Rh2Pd3 (R-3m)

The starting structure is a calculated one from the Alexandria database (agm005529807).

Method
The geometry is from r2SCAN (VASP, 450 eV cutoff) under symmetry constraints. Values from PBEsol (VASP) and the machine-learned potential PET-OMat-S follow a separate relaxation.

Computing times, on virtual CPUs of a shared Intel Xeon server
Method | k-points | One run
r2SCAN (VASP) | 15×15×15 | not given
PBEsol (VASP) | 15×15×15 | not given
mBEEF (VASP) | 15×15×15 | not given
TPSS (VASP) | 15×15×15 | not given
PET-OMat-S | n/a | under 1 s on 1 CPU
PBEsol+DMFT (w2dynamics) | 14×14×14 | 11 min on 16 CPUs
One run is the wall time to compute the 5-atom cell from scratch, at fixed geometry with those k-points, plus any analysis of its bands, orbitals and charges, which differs between methods. DMFT's k-points and times are for primitive cells, which can have fewer atoms, and one run covers its bands and all the iterations of its loop.

The density of states is a broadened average over interpolated bands, and can be 20% or more from the value at the Fermi level itself. The k-mesh alone can make changes of about 3% in the density of states, so its trend here is hardly resolved.

Properties
Property | r2SCAN | PBEsol | PET-OMat-S
Formation energy (eV/atom) | 0.028 | 0.026 | 0.016
Volume per atom (Å³) | 14.48 | 14.11 | 14.77
Bulk modulus (GPa) | n/a | n/a | 184
Density of states at E_F (states/eV per atom) | 1.68 | 1.72 | n/a

It has no band gap in r2SCAN, and the states at the Fermi level are mainly Pd d and Rh d. Dynamical mean-field theory (PBEsol+DMFT in w2dynamics; U = 5.1 eV and J = 0.7 eV on Pd d; U = 4.5 eV and J = 0.67 eV on Rh d) describes the paramagnet at 600 K. Such results depend on U and J. The paramagnet is a Fermi liquid. It has a mass enhancement of 1.2 and no large unscreened d moment.

Stability
At 0 K, PET-OMat-S finds no imaginary vibration in a supercell of 80 atoms. In r2SCAN it is unstable against its elements.

Structure
The crystal is trigonal (R-3m). Its primitive cell in POSCAR format:
Rh2Pd3
1.0
2.3726 1.3698 0
0 -2.7397 0
-0.7909 1.3698 -11.1384
Rh Pd
2 3
Direct
0.8019 0.6038 0.4057
0.1981 0.3962 0.5943
0 0 0
0.5981 0.1962 0.7944
0.4019 0.8038 0.2056